Relaxed structures: AuAg

Films of AuAg with (11-20) faces were cut to different thicknesses. Each has the bulk's composition, and bare surfaces. Indices refer to the conventional cell of the ordered crystal (R-3m). On the cubic axes of the simpler crystal in which Ag and Au aren't told apart, (11-20) is of the type {110}. The in-plane lattice was held at the bulk's, and all atoms relaxed.

The (11-20) surface of AuAg (R-3m), 4.4 Å film, relaxed in PBE (GPAW):
6
Lattice="5.1173 0.0001 0 -1.6775 4.7893 0 0 0 15.9298" pbc="T T F"
Au 2.559 0 6.532
Ag -0.839 2.395 6.528
Ag 0 0 7.965
Au 1.72 2.395 7.965
Au 2.559 0 9.398
Ag -0.839 2.395 9.401

The (11-20) surface of AuAg (R-3m), 5.9 Å film, relaxed in PBE (GPAW):
8
Lattice="5.1173 0.0001 0 -1.6775 4.7893 0 0 0 17.3947" pbc="T T F"
Ag -0.839 2.395 6.551
Au 2.559 0 6.656
Au 1.72 2.395 7.807
Ag 0 0 7.913
Ag -0.839 2.395 9.482
Au 2.559 0 9.588
Au 1.72 2.395 10.739
Ag 0 0 10.843

The (11-20) surface of AuAg (R-3m), 7.3 Å film, relaxed in PBE (GPAW):
10
Lattice="5.1173 0.0001 0 -1.6775 4.7893 0 0 0 18.8596" pbc="T T F"
Ag -0.839 2.395 6.537
Au 2.559 0 6.597
Ag 0 0 7.906
Au 1.72 2.395 7.869
Au 2.559 0 9.43
Ag -0.839 2.395 9.43
Ag 0 0 10.953
Au 1.72 2.395 10.991
Au 2.559 0 12.263
Ag -0.839 2.395 12.323

The (11-20) surface of AuAg (R-3m), 8.8 Å film, relaxed in PBE (GPAW):
12
Lattice="5.1173 0.0001 0 -1.6775 4.7893 0 0 0 20.3245" pbc="T T F"
Ag -0.839 2.395 6.538
Au 2.559 0 6.639
Ag 0 0 7.913
Au 1.72 2.395 7.857
Ag -0.839 2.395 9.432
Au 2.559 0 9.503
Au 1.72 2.395 10.822
Ag 0 0 10.892
Ag -0.839 2.395 12.412
Au 2.559 0 12.467
Au 1.72 2.395 13.685
Ag 0 0 13.786
